Relaxed structures: ScGe2SbTe5

One point defect at a time was put into ScGe2SbTe5: Sc vacancy; Te vacancy (next to 6 Ge). The perfect cell has 36 atoms. Its lattice was held, and the atoms relaxed.

A neutral Sc vacancy in ScGe2SbTe5 (P3m1), 36-atom cell, relaxed in rVV10:
{"group": "P3m1", "cell": {"a": 8.568, "c": 17.278}, "sites": [["Ge", "1a", 0, 0, 0.8547], ["Ge", "1c", "2/3", "1/3", 0.0818], ["Ge", "3d", 0.1676, 0.3351, 0.1141], ["Ge", "3d", 0.501, 0.002, 0.9029], ["Sb", "1b", "1/3", "2/3", 0.3194], ["Sb", "3d", 0.3382, 0.1691, 0.3365], ["Sc", "3d", 0.3341, 0.1671, 0.6788], ["Te", "1a", 0, 0, 0.2027], ["Te", "1a", 0, 0, 0.5877], ["Te", "1b", "1/3", "2/3", 0.992], ["Te", "1c", "2/3", "1/3", 0.4436], ["Te", "1c", "2/3", "1/3", 0.7794], ["Te", "3d", 0.0009, 0.5005, 0.591], ["Te", "3d", 0.1668, 0.3335, 0.7761], ["Te", "3d", 0.1695, 0.339, 0.4285], ["Te", "3d", 0.3315, 0.1658, 0.9912], ["Te", "3d", 0.5016, 0.0031, 0.2002]]}

A neutral Te vacancy (next to 6 Ge) in ScGe2SbTe5 (P3m1), 36-atom cell, relaxed in rVV10:
{"group": "P3m1", "cell": {"a": 8.568, "c": 17.278}, "sites": [["Ge", "1b", "1/3", "2/3", 0.1055], ["Ge", "1c", "2/3", "1/3", 0.899], ["Ge", "3d", 0.1679, 0.3358, 0.9017], ["Ge", "3d", 0.3169, 0.1585, 0.1006], ["Sb", "1a", 0, 0, 0.3265], ["Sb", "3d", 0.5022, 0.0045, 0.3238], ["Sc", "1a", 0, 0, 0.6825], ["Sc", "3d", 0.5018, 0.0036, 0.6825], ["Te", "1b", "1/3", "2/3", 0.421], ["Te", "1b", "1/3", "2/3", 0.7945], ["Te", "1c", "2/3", "1/3", 0.1901], ["Te", "1c", "2/3", "1/3", 0.5916], ["Te", "3d", 0.0013, 0.5006, 0.9915], ["Te", "3d", 0.1663, 0.3325, 0.1957], ["Te", "3d", 0.1678, 0.3356, 0.5944], ["Te", "3d", 0.3325, 0.1662, 0.4236], ["Te", "3d", 0.3333, 0.1667, 0.7855]]}
